ZnGeIn4O8 (R3m)

ZnGeIn4O8 was built from MgGeIn4S8 (R3m) by replacing Mg by Ca, then replacing S by O, then replacing Ca by Zn.

How was it computed?
PBEsol: plane-wave DFT, gave the structure
HSE06: hybrid DFT, at the PBEsol geometry
SevenNet-l3i5: machine-learned potential, relaxed for itself

Computing times, on virtual CPUs of a shared AMD EPYC server
Method | k-points | One run
PBEsol | 5×5×5 | 34 s on 1 CPU
HSE06 | 3×3×3 | 65 s on 1 CPU
HISS | 3×3×3 | 80 s on 1 CPU
SevenNet-l3i5 | n/a | under 1 s on 1 CPU
One run is the wall time to compute the 14-atom cell from scratch, at fixed geometry with those k-points, plus any analysis of its bands, orbitals and charges, which differs between methods.

What does the calculation predict?
Property | PBEsol | HSE06 | SevenNet-l3i5
Band gap (eV) | 0.04 | 0.77 | n/a
Formation energy (eV/atom) | −1.436 | n/a | −1.398
Volume per atom (Å³) | 13.19 | n/a | 13.76
Bulk modulus (GPa) | 136 | n/a | 127
Shear modulus (GPa) | 46 | n/a | 42
Debye temperature from elasticity (K) | 376 | n/a | 362

The hybrid HISS in a DFT program disagrees on the band gap, giving 1.09 eV. r2SCAN in a DFT program has no result, as its relaxation didn't settle in 14 steps.

What is known of its stability?
At 0 K, PBEsol finds no imaginary vibration at the zone centre.

Where are the atoms?
{"space_group": "R3m (No. 160, hexagonal axes)", "abc_angstrom": [6.461, 6.461, 15.323], "angles": [90, 90, 120], "sites": [["Zn", "3a", 0, 0, 0.9992], ["O", "3a", 0, 0, 0.3764], ["O", "3a", 0, 0, 0.8651], ["O", "9b", 0.3387, 0.1693, 0.0436], ["O", "9b", 0.1809, 0.3617, 0.2008], ["Ge", "3a", 0, 0, 0.6215], ["In", "3a", 0, 0, 0.238], ["In", "9b", 0.5022, 0.0044, 0.1187]]}